Crystal record: BaSnO2 (Pma2)

This crystal was derived from PbSnO2 (Pma2; itself made from PbO by substitution) by replacing Pb by Ba.

Method
We optimised the atoms and lattice with plane-wave rev-vdW-DF2 in VASP, keeping the symmetry. We then ran the hybrid HSE06@PBE (GPAW) and r2SCAN (VASP) on the result.

Computing times, on virtual CPUs of a shared server
Method | k-points | One run
rev-vdW-DF2 (VASP) | 5×5×4 | not given
r2SCAN (VASP) | 5×5×4 | not given
HSE06@PBE (GPAW) | 3×3×2 | 1.9 min on 2 CPUs
One run is the wall time to compute the 8-atom cell from scratch, at fixed geometry with those k-points, plus any analysis of its bands, orbitals and charges, which differs between methods.

A machine-learned potential finds that this structure, once disturbed, distorts and gains at least 29 meV per atom. The HSE06@PBE k-mesh misses a band edge, which was reached by a step of 0.36 eV along the rev-vdW-DF2 bands. In rev-vdW-DF2, the conduction edge lies off the points of symmetry and was only roughly located, which at times puts the electron mass 10% or more off. In rev-vdW-DF2, the valence edge lies off the points of symmetry and was only roughly located, which at times puts the hole mass 10% or more off.

Structure
The crystal is orthorhombic, Pma2 (No. 28), with a = 5.060 Å, b = 5.677 Å, c = 5.499 Å. Its sites are O 2c (3/4, 0.237, 0.153), 2c (1/4, 0.357, 0.784); Sn 2c (1/4, 0.725, 0.780); Ba 2c (1/4, 0.244, 0.283). Ba has 6 O at 2.63 to 3.03 Å; Sn has 4 O at 2.06 to 2.57 Å.

Stability
At 0 K, rev-vdW-DF2 finds it unstable, with imaginary vibration at the zone centre (down to 217i cm⁻¹).

Properties
Band gap (eV): rev-vdW-DF2 gives 1.75, HSE06@PBE gives 2.61, r2SCAN gives 2.09
Formation energy (eV/atom): rev-vdW-DF2 gives −2.131
Volume per atom (Å³): rev-vdW-DF2 gives 19.74
Harmonic-mean electron mass (m_e): rev-vdW-DF2 gives 0.409, r2SCAN gives 0.435
Harmonic-mean hole mass (m_e): rev-vdW-DF2 gives 0.59, r2SCAN gives 0.61
Highest TO phonon at Γ (cm⁻¹): rev-vdW-DF2 gives 480

In rev-vdW-DF2 the gap is direct; the valence edge is mainly O p and Sn p.